Orthorhombic Ba2MgCdPt4In2 from first principles

Ba2MgCdPt4In2 was built from BaMgPt2In (I-4m2) by replacing 50% of the Mg by Cd in an ordered pattern.

Method
The geometry is from PBEsol (our DFT code, 420 eV cutoff) under symmetry constraints. Values from the hybrid HSE06 (our DFT code), the hybrid HISS+SOC (our DFT code) and the machine-learned potential SevenNet-0 follow a separate relaxation.

Computing times, on virtual CPUs of a shared AMD EPYC server
Method | k-points | One run
PBEsol (our DFT code) | 5×5×5 | 74 s on 1 CPU
r2SCAN (our DFT code) | 5×5×5 | 69 s on 1 CPU
mBEEF (VASP) | 5×5×5 | not given
HSE06 (our DFT code) | 5×5×5 | 74 s on 6 CPUs
HISS+SOC (our DFT code) | 5×5×5 | 4.6 min on 16 CPUs
SevenNet-0 | n/a | under 1 s on 1 CPU
One run is the wall time to compute the 10-atom cell from scratch, at fixed geometry with those k-points, plus any analysis of its bands, orbitals and charges, which differs between methods.

HSE06 tends to make a metal's bands too wide and its moments too large, so a GGA is often nearer to measurement. HISS+SOC tends to make a metal's bands too wide and its moments too large, so a GGA is often nearer to measurement. HISS is a doubly range-separated hybrid on PBE, with exact exchange only at middle range. The density of states is a broadened average over interpolated bands, and can be 20% or more from the value at the Fermi level itself.

Structure
data_Ba2MgCdPt4In2
_symmetry_space_group_name_H-M 'C222'
_symmetry_Int_Tables_number 21
_cell_length_a 6.229
_cell_length_b 11.898
_cell_length_c 6.223
_cell_angle_alpha 90
_cell_angle_beta 90
_cell_angle_gamma 90
loop_
_atom_site_label
_atom_site_fract_x
_atom_site_fract_y
_atom_site_fract_z
Cd1 0 0.5 0.5
Mg1 0 0 0
In1 0 0 0.5
In2 0 0.5 0
Ba1 0.25 0.25 0.7468
Pt1 0.245 0.1383 0.2432

Properties
Property | PBEsol | HSE06 | HISS+SOC | SevenNet-0
Formation energy (eV/atom) | −0.651 | −0.769 | n/a | −0.713
Volume per atom (Å³) | 23.06 | 23.84 | 23.62 | 24.28
Bulk modulus (GPa) | 82 | 75 | n/a | 65
Density of states within 0.4 eV of E_F (states/eV per atom) | 0.48 | 0.41 | 0.40 | n/a
Shear modulus (GPa) | 22 | 20 | n/a | 15
Debye temperature from elasticity (K) | 174 | 167 | n/a | 146

It has no band gap in PBEsol. It has none in HSE06 or HISS+SOC either.

Stability
At 0 K, PBEsol finds no imaginary vibration at the zone centre.